Relaxed structures: Sc5MoN6

In Sc5MoN6, one N atom in 18 (site 2 of 2) was replaced by O, F or P. All runs used one cell of 36 atoms, in which the atoms and the lattice relaxed.

Sc5MoN6 (C2/m), relaxed in HSEsol:
{"group": "C2/m", "cell": {"a": 5.386, "b": 9.32, "c": 5.393, "beta": 109.63}, "sites": [["Mo", "2d", 0, 0.5, 0.5], ["N", "4i", 0.2454, 0.5, 0.2522], ["N", "8j", 0.2453, 0.3364, 0.7443], ["Sc", "2a", 0, 0, 0], ["Sc", "4g", 0, 0.3328, 0], ["Sc", "4h", 0, 0.1666, 0.5]]}

Sc5MoN6 (C2/m), relaxed in HSE06:
{"group": "C2/m", "cell": {"a": 5.424, "b": 9.381, "c": 5.429, "beta": 109.65}, "sites": [["Mo", "2d", 0, 0.5, 0.5], ["N", "4i", 0.2457, 0.5, 0.252], ["N", "8j", 0.2453, 0.3363, 0.7443], ["Sc", "2a", 0, 0, 0], ["Sc", "4g", 0, 0.3331, 0], ["Sc", "4h", 0, 0.1666, 0.5]]}

O substituting for N (site 2 of 2) in Sc5MoN6 (C2/m), 1 in 18, relaxed in r2SCAN:
36
Lattice="-0.8935 -4.703 -5.1268 -0.902 4.7185 -5.1395 7.2633 0.0004 -5.1296" pbc="T T T"
Sc 4.557 -1.552 -12.821
Mo 1.839 0.015 -12.82
Sc 4.56 1.575 -12.829
N 5.486 0.015 -11.553
Sc 3.644 0.008 -10.273
Sc 3.637 3.143 -10.267
Sc 6.347 -1.571 -10.227
Sc 0.946 1.542 -10.231
N 1.831 -3.148 -8.951
N 4.555 -1.548 -8.96
N 1.811 0.008 -8.976
N -0.867 -1.517 -8.943
N 4.574 1.54 -8.945
Mo -0.04 0.099 -7.774
Sc 2.768 -1.57 -7.711
Mo 5.46 0.01 -7.685
Sc 2.735 1.58 -7.696
N 0.894 1.538 -6.455
N 0.948 -4.693 -6.421
N 3.623 -3.148 -6.43
O 0.931 -1.58 -6.416
N 6.339 -1.532 -6.443
N 3.642 -0.004 -6.411
N 6.357 1.566 -6.434
N 3.627 3.161 -6.438
Sc 1.845 0.01 -5.109
Sc 7.258 0.001 -5.132
Sc -0.9 1.581 -5.139
Sc 4.544 1.57 -5.142
Sc 1.823 3.138 -5.137
N 0.008 -3.125 -3.851
N 0.007 0.012 -3.854
N 2.735 -1.553 -3.835
N 5.415 -0.004 -3.833
Sc 0.918 -1.565 -2.566
Sc 0.893 1.549 -2.574

O substituting for N (site 2 of 2) in Sc5MoN6 (C2/m), 1 in 18, relaxed in PBEsol:
36
Lattice="-0.8871 -4.6683 -5.0904 -0.8945 4.6829 -5.1025 7.208 0.001 -5.093" pbc="T T T"
Sc 4.524 -1.54 -12.733
Mo 1.826 0.014 -12.729
Sc 4.522 1.565 -12.736
N 5.451 0.013 -11.473
Sc 6.303 -1.566 -10.156
Sc 3.62 0.009 -10.197
Sc 0.941 1.536 -10.162
Sc 3.612 3.116 -10.192
N 1.82 -3.13 -8.884
N -0.862 -1.508 -8.88
N 4.524 -1.531 -8.891
N 1.792 0.008 -8.909
N 4.538 1.529 -8.881
N -0.88 1.569 -8.917
Sc 2.743 -1.556 -7.656
Mo -0.039 0.096 -7.715
Mo 5.417 0.01 -7.631
Sc 2.713 1.567 -7.641
N 0.942 -4.657 -6.375
N 3.592 -3.129 -6.388
O 0.919 -1.56 -6.376
N 6.29 -1.521 -6.398
N 3.623 -0.003 -6.371
N 0.89 1.529 -6.407
N 6.304 1.547 -6.394
N 3.597 3.145 -6.397
Sc 1.827 0.01 -5.076
Sc 7.202 -0.002 -5.096
Sc -0.892 1.573 -5.103
Sc 4.508 1.564 -5.103
Sc 1.806 3.113 -5.1
N 2.717 -1.535 -3.804
N -0.002 0.01 -3.821
N 5.372 -0.002 -3.807
Sc 0.889 1.539 -2.557
Sc 0.91 -1.553 -2.545

O substituting for N (site 2 of 2) in Sc5MoN6 (C2/m), 1 in 18, relaxed in HSE06 (doubtful: the cells may differ in a second way, such as a distortion that only some of them made, so their differences needn't come from the stated change):
36
Lattice="-0.9045 -4.7031 -5.1147 -0.9085 4.7128 -5.123 7.2262 0.0014 -5.0964" pbc="T T T"
Sc 4.515 -1.559 -12.763
Mo 1.805 0.012 -12.759
Sc 4.535 1.566 -12.786
N 5.437 0.017 -11.513
Sc 3.581 0.001 -10.255
Sc 6.298 -1.551 -10.173
Sc -1.78 0.027 -10.203
Sc 0.912 1.538 -10.174
N 1.802 3.136 -8.952
N 1.796 -3.134 -8.929
N 4.514 -1.552 -8.924
N -0.905 -1.547 -8.945
N 1.778 -0.002 -8.937
N 4.563 1.498 -8.873
N 4.437 4.704 -8.893
Mo -0.067 0.083 -7.771
Sc 2.746 -1.586 -7.677
Sc 2.705 1.588 -7.655
Sc 0.001 3.112 -7.7
Mo 5.434 0.005 -7.636
N 0.983 -4.696 -6.438
N 3.613 -3.123 -6.378
O 0.919 -1.593 -6.394
N 6.278 -1.482 -6.444
N 3.6 -0.008 -6.364
N 0.879 1.546 -6.42
N 6.324 1.58 -6.39
N 3.612 3.132 -6.387
Sc 4.489 -1.578 -5.109
Sc 1.83 0.015 -5.08
Sc -0.896 1.574 -5.121
Sc 4.523 1.562 -5.135
Sc 1.812 3.12 -5.108
N -0.032 -3.074 -3.884
N 0.013 0.021 -3.851
Sc 0.863 1.563 -2.57

F substituting for N (site 2 of 2) in Sc5MoN6 (C2/m), 1 in 18, relaxed in r2SCAN:
36
Lattice="-0.8993 -4.7197 -5.1384 -0.9093 4.7375 -5.1531 7.2751 0.0002 -5.1349" pbc="T T T"
Sc 4.566 1.572 -12.851
Sc 4.558 -1.555 -12.845
N 5.478 -3.119 -11.567
N 5.488 0.02 -11.579
Sc 0.924 -1.568 -10.277
Sc 3.63 0.016 -10.319
Sc 3.631 3.152 -10.284
Sc 6.284 -1.574 -10.184
Sc 0.969 1.501 -10.21
N 1.82 -3.128 -8.966
N 4.551 -1.56 -8.985
N -0.871 -1.516 -8.953
N 1.808 -0.003 -8.983
N 4.585 1.535 -8.952
N 1.818 3.154 -9.011
N 4.505 4.73 -8.983
Mo -0.093 0.167 -7.852
Sc 2.853 -1.587 -7.766
Mo 5.481 0.025 -7.675
Sc 2.734 1.595 -7.703
Sc 0.013 3.159 -7.73
Mo 2.724 4.732 -7.711
N 6.344 -1.531 -6.457
N 0.884 1.525 -6.475
N 0.949 -4.701 -6.441
N 3.627 -3.139 -6.427
F 0.942 -1.598 -6.438
N 3.627 -0.009 -6.408
N 3.636 3.159 -6.438
Sc -0.909 1.586 -5.165
Sc 4.553 1.56 -5.179
Sc 7.269 0.004 -5.141
Sc 1.903 0.061 -5.053
N -0.016 -3.1 -3.891
N 0.02 0.012 -3.882
Sc 0.839 1.487 -2.617

F substituting for N (site 2 of 2) in Sc5MoN6 (C2/m), 1 in 18, relaxed in PBEsol:
36
Lattice="-0.892 -4.6818 -5.1006 -0.902 4.7021 -5.1176 7.2193 0.0015 -5.0988" pbc="T T T"
Sc 4.525 -1.538 -12.755
Sc 4.521 1.568 -12.758
N 5.431 -3.101 -11.491
N 5.459 0.02 -11.502
Sc 3.611 0.018 -10.236
Sc 3.608 3.128 -10.209
Sc 6.242 -1.57 -10.117
Sc 0.967 1.498 -10.147
N 1.812 -3.111 -8.897
N -0.859 -1.496 -8.882
N 4.521 -1.54 -8.917
N 1.786 0 -8.912
N 4.548 1.528 -8.891
N 1.81 3.143 -8.94
Mo -0.095 0.176 -7.795
Sc 2.825 -1.57 -7.709
Sc 2.712 1.58 -7.651
Mo 2.702 4.697 -7.657
Mo 5.437 0.026 -7.625
N 0.939 -4.662 -6.388
N 3.595 -3.124 -6.388
F 0.934 -1.582 -6.395
N 6.296 -1.523 -6.408
N 3.611 -0.007 -6.371
N 0.876 1.511 -6.432
N 3.603 3.147 -6.4
Sc 7.205 0.002 -5.112
Sc -0.902 1.578 -5.129
Sc 4.515 1.556 -5.135
Sc 1.807 3.129 -5.104
Sc 1.882 0.058 -5.026
N -0.007 -3.092 -3.85
N 0.009 0.01 -3.85
N 5.375 -0.005 -3.807
Sc 0.915 -1.556 -2.554
Sc 0.842 1.477 -2.597

F substituting for N (site 2 of 2) in Sc5MoN6 (C2/m), 1 in 18, relaxed in HSE06 (doubtful: the cells may differ in a second way, such as a distortion that only some of them made, so their differences needn't come from the stated change):
36
Lattice="-0.9008 -4.7122 -5.1248 -0.9095 4.7243 -5.1343 7.2526 -0.0015 -5.1136" pbc="T T T"
Sc 4.536 -1.554 -12.803
Mo 1.818 0.006 -12.794
Sc 4.561 1.55 -12.814
N 5.449 -3.124 -11.537
N 5.463 0.017 -11.541
Sc 3.594 0.014 -10.302
Sc -1.783 0.026 -10.23
Sc 0.953 1.486 -10.159
Sc 6.26 -1.558 -10.146
N -0.891 -1.544 -8.951
N 1.803 3.13 -8.983
N 1.811 -3.121 -8.933
N 4.535 -1.554 -8.95
N 1.796 -0.013 -8.946
N 4.577 1.509 -8.905
N 4.477 4.713 -8.939
Mo -0.088 0.15 -7.827
Sc 2.844 -1.593 -7.735
Sc 2.727 1.596 -7.67
Sc 0.009 3.116 -7.715
Mo 5.458 0.015 -7.644
N 6.308 -1.497 -6.459
N 0.962 -4.696 -6.435
N 3.626 -3.12 -6.391
F 0.936 -1.598 -6.42
N 3.602 -0.011 -6.371
N 0.884 1.533 -6.436
N 3.626 3.136 -6.405
Sc 4.543 1.548 -5.167
Sc 4.514 -1.582 -5.115
Sc -0.906 1.584 -5.141
Sc 1.814 3.135 -5.121
Sc 1.901 0.063 -5.025
N -0.04 -3.058 -3.914
N 0.026 0.016 -3.877
Sc 0.822 1.483 -2.611

P substituting for N (site 2 of 2) in Sc5MoN6 (C2/m), 1 in 18, relaxed in r2SCAN:
36
Lattice="-0.9003 -4.7648 -5.1882 -0.9041 4.758 -5.1813 7.3577 -0.0067 -5.1913" pbc="T T T"
Sc 4.628 1.557 -12.955
N 5.526 0.013 -11.684
N 2.8 1.538 -11.693
Sc 0.944 -1.59 -10.366
Sc 3.7 0 -10.397
Sc 3.703 3.156 -10.366
Sc 6.338 -1.593 -10.289
Sc 1.004 1.486 -10.299
N -0.91 -1.568 -9.089
N 4.626 -1.576 -9.06
N 1.877 -0.015 -9.08
N -0.917 1.575 -9.054
N 1.906 -3.197 -9.039
N 4.636 1.544 -9.04
N 1.905 3.197 -9.017
Sc 2.911 -1.597 -7.851
Mo 5.527 0.013 -7.763
Mo -0.038 0.07 -7.83
Sc 2.777 1.586 -7.765
Sc 0.029 3.157 -7.779
Sc 5.533 3.173 -7.79
Mo 2.789 4.734 -7.771
P 0.921 -1.562 -6.508
N 6.42 -1.552 -6.524
N 3.742 0.011 -6.484
N 6.397 1.543 -6.517
N 0.923 1.601 -6.502
N 3.681 3.192 -6.509
N 0.972 4.729 -6.5
Sc 7.353 -0.011 -5.198
Sc -0.905 1.592 -5.207
Sc 4.61 1.572 -5.21
Sc 1.938 0.094 -5.106
N -0.039 -0.009 -3.888
N 5.483 -0.014 -3.881
Sc 0.837 1.475 -2.659

P substituting for N (site 2 of 2) in Sc5MoN6 (C2/m), 1 in 18, relaxed in PBEsol:
36
Lattice="-0.8938 -4.7261 -5.1465 -0.8996 4.7248 -5.1443 7.2962 -0.0057 -5.149" pbc="T T T"
Sc 4.585 1.553 -12.856
N 5.486 0.016 -11.597
N 2.768 1.528 -11.606
Sc 0.933 -1.578 -10.288
Sc 3.669 0.004 -10.312
Sc 3.67 3.133 -10.286
Sc 6.282 -1.585 -10.213
Sc 0.993 1.48 -10.217
N 1.889 -3.17 -8.959
N 4.589 -1.554 -8.983
N -0.899 -1.546 -9.011
N 1.85 -0.015 -8.999
N 4.593 1.538 -8.971
N 1.884 3.18 -8.949
Sc 2.883 -1.581 -7.785
Mo -0.04 0.079 -7.776
Mo 5.479 0.014 -7.703
Sc 2.754 1.577 -7.707
Sc 0.023 3.138 -7.722
Sc 5.482 3.151 -7.73
Mo 2.763 4.702 -7.71
P 0.914 -1.553 -6.454
N 6.367 -1.54 -6.471
N 6.343 1.53 -6.471
N 0.91 1.583 -6.458
N 3.646 3.174 -6.461
N 0.965 4.699 -6.454
N 3.713 0.012 -6.437
Sc 7.29 -0.009 -5.158
Sc -0.902 1.588 -5.167
Sc 4.568 1.566 -5.165
Sc 1.919 0.095 -5.066
N -0.047 -0.009 -3.858
N -0.013 -3.155 -3.846
N 5.435 -0.012 -3.849
Sc 0.834 1.464 -2.642

P substituting for N (site 2 of 2) in Sc5MoN6 (C2/m), 1 in 18, relaxed in HSEsol (doubtful: the cells may differ in a second way, such as a distortion that only some of them made, so their differences needn't come from the stated change):
36
Lattice="-0.8991 -4.736 -5.1489 -0.8863 4.6991 -5.1172 7.2978 -0.0074 -5.1426" pbc="T T T"
Sc 4.632 -1.586 -12.845
Mo 1.877 -0.052 -12.829
Sc 4.58 1.517 -12.82
N 5.456 -0.005 -11.554
N 2.794 1.523 -11.56
Sc 3.651 -0.039 -10.317
Sc 3.667 3.106 -10.256
Sc 0.931 -1.601 -10.226
Sc 6.285 -1.567 -10.175
Sc 1.021 1.448 -10.197
N 1.881 -3.174 -8.956
N 4.584 -1.603 -8.99
N 1.887 -0.033 -9
N -0.89 1.511 -8.944
N 4.637 1.458 -8.9
N 1.89 3.123 -8.937
N 4.53 4.678 -8.942
Sc 2.903 -1.587 -7.776
Mo -0.043 0.067 -7.752
Mo 5.468 0.014 -7.724
Sc 2.724 1.553 -7.666
Sc 0.056 3.119 -7.702
P 0.907 -1.561 -6.458
N 6.349 -1.511 -6.491
N 3.696 -0.006 -6.405
N 6.361 1.539 -6.434
N 0.926 1.593 -6.421
N 3.661 3.141 -6.435
N 0.998 4.679 -6.446
Sc 7.292 -0.013 -5.155
Sc -0.868 1.54 -5.19
Sc 4.578 1.557 -5.18
Sc 1.942 0.076 -5.035
N -0.01 -0.028 -3.873
N -0.023 3.136 -3.879
Sc 0.795 1.456 -2.631

P substituting for N (site 2 of 2) in Sc5MoN6 (C2/m), 1 in 18, relaxed in HSE06 (doubtful: the cells may differ in a second way, such as a distortion that only some of them made, so their differences needn't come from the stated change):
36
Lattice="-0.909 -4.7822 -5.1994 -0.8766 4.713 -5.1414 7.3817 -0.0065 -5.1945" pbc="T T T"
Sc 4.717 -1.618 -12.974
Sc 4.609 1.478 -12.923
N 5.527 -0.024 -11.646
N 2.859 1.52 -11.626
Sc 3.741 -0.039 -10.372
Sc 0.927 -1.617 -10.298
Sc 6.37 -1.589 -10.255
Sc 1.07 1.405 -10.326
Sc 3.72 3.13 -10.284
N 4.631 -1.642 -9.088
N 1.933 -0.06 -9.078
N 1.951 -3.291 -8.994
N -0.868 1.486 -8.986
N 4.697 1.463 -8.983
N 1.927 3.109 -9.011
Sc 2.96 -1.589 -7.83
Mo 5.555 -0.023 -7.767
Mo -0.04 0.06 -7.829
Sc 0.12 3.136 -7.75
Sc 2.757 1.525 -7.74
Mo 2.827 4.69 -7.726
N 6.407 -1.51 -6.58
P 0.92 -1.591 -6.521
N 3.734 -0.002 -6.456
N 0.963 1.596 -6.45
N 6.436 1.558 -6.485
N 3.675 3.225 -6.534
N 0.96 4.684 -6.429
Sc 7.373 -0.012 -5.21
Sc -0.867 1.53 -5.234
Sc 4.658 1.542 -5.224
Sc 1.942 0.07 -5.102
N 0.005 -0.039 -3.906
N 5.543 -0.015 -3.913
N -0.009 3.13 -3.902
Sc 0.789 1.444 -2.627
